Relaxed structures: Ru2Pt

One point defect at a time was put into Ru2Pt: Ru vacancy; Pt-on-Ru antisite; Ru-on-Pt antisite. The perfect cell has 27 atoms. Its lattice was held, and the atoms relaxed.

Ru2Pt (Immm), relaxed in r2SCAN:
{"group": "Immm", "cell": {"a": 2.708, "b": 3.796, "c": 8.231}, "sites": [["Pt", "2c", 0, 0, 0.5], ["Ru", "4i", 0, 0, 0.1763]]}

A neutral Ru vacancy in Ru2Pt (Immm), 27-atom cell, relaxed in r2SCAN:
{"group": "Imm2", "cell": {"a": 8.123, "b": 11.388, "c": 8.231}, "sites": [["Pt", "2b", 0, 0.5, 0.157], ["Pt", "4c", 0.168, 0, 0.6656], ["Pt", "4d", 0, 0.1661, 0.1674], ["Pt", "8e", 0.1652, 0.3363, 0.6692], ["Ru", "2b", 0, 0.5, 0.4811], ["Ru", "4c", 0.1625, 0, 0.3436], ["Ru", "4c", 0.168, 0, 0.9904], ["Ru", "4d", 0, 0.1681, 0.8429], ["Ru", "4d", 0, 0.169, 0.492], ["Ru", "8e", 0.1667, 0.3333, 0.3409], ["Ru", "8e", 0.1692, 0.3306, 0.9938]]}

A neutral Ru vacancy in Ru2Pt (Immm), 27-atom cell, relaxed in PBE:
{"group": "Imm2", "cell": {"a": 8.182, "b": 11.471, "c": 8.278}, "sites": [["Pt", "2b", 0, 0.5, 0.1575], ["Pt", "4c", 0.168, 0, 0.6656], ["Pt", "4d", 0, 0.1661, 0.1674], ["Pt", "8e", 0.1652, 0.3363, 0.669], ["Ru", "2b", 0, 0.5, 0.4818], ["Ru", "4c", 0.1628, 0, 0.3433], ["Ru", "4c", 0.1679, 0, 0.9908], ["Ru", "4d", 0, 0.1681, 0.8424], ["Ru", "4d", 0, 0.169, 0.4926], ["Ru", "8e", 0.1666, 0.3332, 0.3407], ["Ru", "8e", 0.1688, 0.3308, 0.9939]]}

A neutral Pt-on-Ru antisite in Ru2Pt (Immm), 27-atom cell, relaxed in r2SCAN:
{"group": "Imm2", "cell": {"a": 8.123, "b": 11.388, "c": 8.231}, "sites": [["Pt", "2b", 0, 0.5, 0.1677], ["Pt", "2b", 0, 0.5, 0.8375], ["Pt", "4c", 0.1668, 0, 0.6669], ["Pt", "4d", 0, 0.1661, 0.1667], ["Pt", "8e", 0.1681, 0.3317, 0.6656], ["Ru", "2b", 0, 0.5, 0.487], ["Ru", "4c", 0.1613, 0, 0.3439], ["Ru", "4c", 0.167, 0, 0.99], ["Ru", "4d", 0, 0.1669, 0.4903], ["Ru", "4d", 0, 0.167, 0.8443], ["Ru", "8e", 0.1673, 0.3338, 0.3417], ["Ru", "8e", 0.1705, 0.331, 0.9935]]}

A neutral Pt-on-Ru antisite in Ru2Pt (Immm), 27-atom cell, relaxed in PBE:
{"group": "Imm2", "cell": {"a": 8.182, "b": 11.471, "c": 8.278}, "sites": [["Pt", "2b", 0, 0.5, 0.1678], ["Pt", "2b", 0, 0.5, 0.8374], ["Pt", "4c", 0.1668, 0, 0.6669], ["Pt", "4d", 0, 0.1662, 0.1668], ["Pt", "8e", 0.1681, 0.3317, 0.6656], ["Ru", "2b", 0, 0.5, 0.4876], ["Ru", "4c", 0.1616, 0, 0.3433], ["Ru", "4c", 0.167, 0, 0.9905], ["Ru", "4d", 0, 0.1668, 0.4908], ["Ru", "4d", 0, 0.1669, 0.8438], ["Ru", "8e", 0.1672, 0.3337, 0.3414], ["Ru", "8e", 0.1703, 0.331, 0.9938]]}

A neutral Ru-on-Pt antisite in Ru2Pt (Immm), 27-atom cell, relaxed in r2SCAN:
{"group": "Immm", "cell": {"a": 8.123, "b": 8.231, "c": 11.388}, "sites": [["Pt", "4f", 0.1689, 0.5, 0], ["Pt", "4i", 0, 0, 0.1666], ["Pt", "8m", 0.1663, 0.5, 0.3337], ["Ru", "2c", 0, 0, 0.5], ["Ru", "4h", 0, 0.3193, 0.5], ["Ru", "8l", 0, 0.3239, 0.1672], ["Ru", "8n", 0.1676, 0.176, 0], ["Ru", "16o", 0.1651, 0.1727, 0.3361]]}

A neutral Ru-on-Pt antisite in Ru2Pt (Immm), 27-atom cell, relaxed in PBE:
{"group": "Immm", "cell": {"a": 8.182, "b": 8.278, "c": 11.471}, "sites": [["Pt", "4f", 0.1689, 0.5, 0], ["Pt", "4i", 0, 0, 0.1666], ["Pt", "8m", 0.1663, 0.5, 0.3337], ["Ru", "2c", 0, 0, 0.5], ["Ru", "4h", 0, 0.3198, 0.5], ["Ru", "8l", 0, 0.3244, 0.1671], ["Ru", "8n", 0.1675, 0.1756, 0], ["Ru", "16o", 0.165, 0.1723, 0.336]]}
